Relaxed structures: As2S3

Sheets with different numbers of (010) layers were taken from layered As2S3, stacked as in the bulk. Each sheet stands free in vacuum, and its atoms and in-plane lattice relaxed.

A sheet of As2S3 (P21/c), 1 layer, relaxed in r2SCAN+D3(BJ) (VASP):
10
Lattice="4.4878 0.0172 0 -0.0429 11.177 0 0 0 15.923" pbc="T T F"
S 2.16 0.987 6.694
S 2.135 7.451 6.694
As 0.639 2.582 7.217
As 0.627 5.844 7.217
S 4.165 9.815 7.8
S 1.943 4.218 8.123
As 2.892 0.264 8.706
As 2.862 8.18 8.706
S 4.401 1.872 9.229
S 4.383 6.584 9.229

A sheet of As2S3 (P21/c), 1 layer, relaxed in rev-vdW-DF2 (VASP):
10
Lattice="4.2869 0.0165 0 -0.0435 11.4013 0 0 0 15.923" pbc="T T F"
S 2.079 1.031 6.641
S 2.054 7.575 6.641
As 0.567 2.671 7.243
As 0.555 5.924 7.243
S 4.03 10.012 7.716
S 1.908 4.303 8.207
As 2.72 0.232 8.68
As 2.689 8.38 8.68
S 4.219 1.882 9.282
S 4.2 6.74 9.282

A sheet of As2S3 (P21/c), 2 layers, relaxed in r2SCAN+D3(BJ) (VASP):
20
Lattice="4.3668 0.0076 0 -0.0701 11.3392 0 0 0 20.6721" pbc="T T F"
S 1.994 7.489 6.545
S 2.03 1.101 6.636
As 0.508 5.902 7.186
As 0.525 2.672 7.282
S 3.949 9.975 7.568
S 1.799 4.308 8.231
As 2.663 8.346 8.532
As 2.727 0.205 8.588
S 4.182 6.786 9.14
S 4.213 1.803 9.257
S 0.084 9.544 11.415
S 0.114 4.56 11.532
As 1.634 3.001 12.14
As 1.569 11.142 12.084
S 2.497 7.039 12.441
S 0.347 1.372 13.104
As 3.771 8.675 13.39
As 3.788 5.445 13.486
S 2.266 10.246 14.036
S 2.302 3.858 14.127

A sheet of As2S3 (P21/c), 2 layers, relaxed in rev-vdW-DF2 (VASP):
20
Lattice="4.1704 0.0074 0 -0.0677 11.5476 0 0 0 20.6721" pbc="T T F"
S 1.944 7.61 6.531
S 1.966 1.125 6.647
As 0.457 5.985 7.231
As 0.468 2.746 7.352
S 3.842 10.156 7.557
S 1.795 4.386 8.326
As 2.573 0.166 8.628
As 2.503 8.521 8.562
S 4.035 6.925 9.222
S 4.054 1.819 9.365
S 0.049 9.736 11.307
S 0.068 4.63 11.45
As 1.53 11.389 12.044
As 1.599 3.035 12.11
S 2.307 7.169 12.347
S 0.26 1.4 13.115
As 3.635 8.809 13.32
As 3.646 5.57 13.441
S 2.137 10.43 14.025
S 2.159 3.945 14.141
